Relaxed structures: PbSnS2

In PbSnS2, every S atom was replaced by Se or Te. Each began in the structure of PbSnS2, and the atoms and the lattice relaxed within its symmetry.

PbSnS2 (P4/mmm), unstable to distortion according to a learned potential, relaxed in revTPSS (VASP):
{"group": "P4/mmm", "cell": {"a": 4.164, "c": 5.884}, "sites": [["Pb", "1a", 0, 0, 0], ["S", "1b", 0, 0, 0.5], ["S", "1c", 0.5, 0.5, 0], ["Sn", "1d", 0.5, 0.5, 0.5]]}

PbSnS2 (P4/mmm), unstable to distortion according to a learned potential, relaxed in rev-vdW-DF2 (CP2K):
{"group": "P4/mmm", "cell": {"a": 4.229, "c": 5.974}, "sites": [["Pb", "1a", 0, 0, 0], ["S", "1b", 0, 0, 0.5], ["S", "1c", 0.5, 0.5, 0], ["Sn", "1d", 0.5, 0.5, 0.5]]}

PbSnSe2 (P4/mmm), relaxed in revTPSS (VASP):
{"group": "P4/mmm", "cell": {"a": 4.304, "c": 6.082}, "sites": [["Pb", "1a", 0, 0, 0], ["Se", "1b", 0, 0, 0.5], ["Se", "1c", 0.5, 0.5, 0], ["Sn", "1d", 0.5, 0.5, 0.5]]}

PbSnSe2 (P4/mmm), relaxed in rev-vdW-DF2 (CP2K):
{"group": "P4/mmm", "cell": {"a": 4.375, "c": 6.181}, "sites": [["Pb", "1a", 0, 0, 0], ["Se", "1b", 0, 0, 0.5], ["Se", "1c", 0.5, 0.5, 0], ["Sn", "1d", 0.5, 0.5, 0.5]]}

PbSnTe2 (P4/mmm), relaxed in LDA (VASP):
{"group": "P4/mmm", "cell": {"a": 4.474, "c": 6.329}, "sites": [["Pb", "1a", 0, 0, 0], ["Sn", "1d", 0.5, 0.5, 0.5], ["Te", "1b", 0, 0, 0.5], ["Te", "1c", 0.5, 0.5, 0]]}

PbSnTe2 (P4/mmm), relaxed in revTPSS (VASP):
{"group": "P4/mmm", "cell": {"a": 4.54, "c": 6.423}, "sites": [["Pb", "1a", 0, 0, 0], ["Sn", "1d", 0.5, 0.5, 0.5], ["Te", "1b", 0, 0, 0.5], ["Te", "1c", 0.5, 0.5, 0]]}

PbSnTe2 (P4/mmm), relaxed in rev-vdW-DF2 (CP2K):
{"group": "P4/mmm", "cell": {"a": 4.617, "c": 6.532}, "sites": [["Pb", "1a", 0, 0, 0], ["Sn", "1d", 0.5, 0.5, 0.5], ["Te", "1b", 0, 0, 0.5], ["Te", "1c", 0.5, 0.5, 0]]}

PbSnSe2 (P4/mmm), held on the lattice of PbSnS2, relaxed in r2SCAN (VASP):
{"group": "P4/mmm", "cell": {"a": 4.172, "c": 5.895}, "sites": [["Pb", "1a", 0, 0, 0], ["Se", "1b", 0, 0, 0.5], ["Se", "1c", 0.5, 0.5, 0], ["Sn", "1d", 0.5, 0.5, 0.5]]}

PbSnSe2 (P4/mmm), held on the lattice of PbSnS2, relaxed in PBEsol (GPAW):
{"group": "P4/mmm", "cell": {"a": 4.116, "c": 5.815}, "sites": [["Pb", "1a", 0, 0, 0], ["Se", "1b", 0, 0, 0.5], ["Se", "1c", 0.5, 0.5, 0], ["Sn", "1d", 0.5, 0.5, 0.5]]}

PbSnSe2 (P4/mmm), held on the lattice of PbSnS2, relaxed in revTPSS (VASP):
{"group": "P4/mmm", "cell": {"a": 4.164, "c": 5.884}, "sites": [["Pb", "1a", 0, 0, 0], ["Se", "1b", 0, 0, 0.5], ["Se", "1c", 0.5, 0.5, 0], ["Sn", "1d", 0.5, 0.5, 0.5]]}

PbSnSe2 (P4/mmm), held on the lattice of PbSnS2, relaxed in rev-vdW-DF2 (CP2K):
{"group": "P4/mmm", "cell": {"a": 4.229, "c": 5.974}, "sites": [["Pb", "1a", 0, 0, 0], ["Se", "1b", 0, 0, 0.5], ["Se", "1c", 0.5, 0.5, 0], ["Sn", "1d", 0.5, 0.5, 0.5]]}
